Hexagonal Rb3K3MnO4 from first principles

The starting structure is that of K6MgO4 (P63mc), with Mg replaced by Mn, and the K on one of its sites replaced by Rb.

Method
VASP relaxed the atoms and the lattice in PBE+U, with PBE PAW potentials (O, K_sv, Mn_pv, Rb_sv), a 520 eV cutoff, Gaussian smearing of 0.05 eV, U = 3.9 eV on Mn d and 3×3×3 k-points along the computed cell's own vectors. r2SCAN was run once at that geometry, with no U, from the same starting spins. The spins are collinear and spin–orbit coupling is left out, so no moment has an orbital part. An atom's moment is the part within a sphere round it, so the atoms' moments needn't add up to the cell's. In a test, such moments on V to Ni lay typically 0.2 to 0.4 μB from measured ordered moments. In a test, a search of spin orders like the one below ended with antiparallel spins for three in four known antiferromagnets, and with parallel ones for seven in eight ferromagnets.

Computing times, on virtual CPUs of a shared Intel Xeon server
Method | k-points | Work | Runs | Total CPU time
PBE+U (VASP) | 3×3×3 | 1 cell of 22 atoms, relaxed | 4 | 62 min
r2SCAN (VASP) | 3×3×3 | 1 cell of 22 atoms, fixed geometry | 1 | 52 min
A total includes any relaxation, mostly from another method's geometry, and further runs for band edges, spin states, other properties or references, whose cells and meshes can differ.

The PBE+U formation energy is against the pure elements, each relaxed by the same method but with no U on Mn. It includes the fitted corrections of Wang et al. (2021) that the Materials Project uses: −0.687 eV for each O and −1.668 eV for each Mn. In a test on known compounds, such values lay typically 0.05 eV per atom from measured enthalpies, and over 0.18 in one case of ten. It doesn't show whether the crystal is stable against other compounds.

Structure
The crystal is hexagonal (P63mc). Its 22-atom cell in JSON:
{"lattice_angstrom": [[8.8406, 0.0, 0.0], [-4.4203, 7.6562, 0.0], [0.0, 0.0, 6.988]], "species": ["O", "O", "O", "O", "O", "O", "O", "O", "K", "K", "K", "K", "K", "K", "Mn", "Mn", "Rb", "Rb", "Rb", "Rb", "Rb", "Rb"], "fractional": [[0.6667, 0.3333, 0.5173], [0.3333, 0.6667, 0.0173], [0.1984, 0.3968, 0.6239], [0.8016, 0.1984, 0.1239], [0.3968, 0.1984, 0.1239], [0.6032, 0.8016, 0.6239], [0.1984, 0.8016, 0.6239], [0.8016, 0.6032, 0.1239], [0.1436, 0.2872, 0.9913], [0.8564, 0.1436, 0.4913], [0.2872, 0.1436, 0.4913], [0.7128, 0.8564, 0.9913], [0.1436, 0.8564, 0.9913], [0.8564, 0.7128, 0.4913], [0.6667, 0.3333, 0.2181], [0.3333, 0.6667, 0.7181], [0.5363, 0.4637, 0.8216], [0.4637, 0.9275, 0.3216], [0.9275, 0.4637, 0.8216], [0.0725, 0.5363, 0.3216], [0.4637, 0.5363, 0.3216], [0.5363, 0.0725, 0.8216]]}

Spin moments in μB, in the same order of atoms:
PBE+U: 0.03 −0.03 −0.01 0.01 0.01 −0.01 −0.01 0.01 0.00 0.00 0.00 0.00 0.00 0.00 4.50 −4.50 0.00 0.00 0.00 0.00 0.00 0.00
r2SCAN: 0.06 −0.06 −0.04 0.04 0.04 −0.04 −0.04 0.04 0.00 0.00 0.00 0.00 0.00 0.00 4.36 −4.36 0.00 0.00 0.00 0.00 0.00 0.00

Results
Property | Method and value
Net spin moment of the 22-atom cell | PBE+U gives 0.00 μB, r2SCAN gives 0.00 μB
Formation energy | PBE+U gives −1.380 eV/atom
Volume | PBE+U gives 21.50 Å³ per atom

In PBE+U the state given has antiparallel spins that cancel, and a gap at the computed k-points. Its spins started with sizes of 5 μB on Mn. The crystal was first relaxed from a start with parallel spins, and one other pattern of signs was then tried at that geometry. That lay 3 meV per atom of Mn below the first state, so it was relaxed in its turn and is the one given. The first had parallel spins, with a net moment of 10.00 μB for this cell. So small a difference leaves the true order open. The relaxation kept the symmetry of the atoms and their starting spins. Any distortions of under 0.02 Å were then averaged out.